Relaxed structures: KTcO4

In KTcO4, every O atom was replaced by S or Se. Each began in the structure of KTcO4, and the atoms and the lattice relaxed within its symmetry.

KTcO4 (I41/a), relaxed in r2SCAN (VASP):
{"group": "I4_1/a", "origin": 2, "cell": {"a": 5.648, "c": 12.582}, "sites": [["K", "4b", 0, 0.25, 0.625], ["O", "16f", 0.1201, 0.0317, 0.2025], ["Tc", "4a", 0, 0.25, 0.125]]}

KTcS4 (I41/a), unstable to distortion according to a learned potential, relaxed in PBEsol (VASP):
{"group": "I4_1/a", "origin": 2, "cell": {"a": 6.191, "c": 17.109}, "sites": [["K", "4b", 0, 0.25, 0.625], ["S", "16f", 0.0749, 0.4808, 0.8024], ["Tc", "4a", 0, 0.25, 0.125]]}

KTcSe4 (I41/a), unstable to distortion according to a learned potential, relaxed in PBEsol (VASP):
{"group": "I4_1/a", "origin": 2, "cell": {"a": 6.364, "c": 17.856}, "sites": [["K", "4b", 0, 0.25, 0.625], ["Se", "16f", 0.0733, 0.472, 0.7996], ["Tc", "4a", 0, 0.25, 0.125]]}
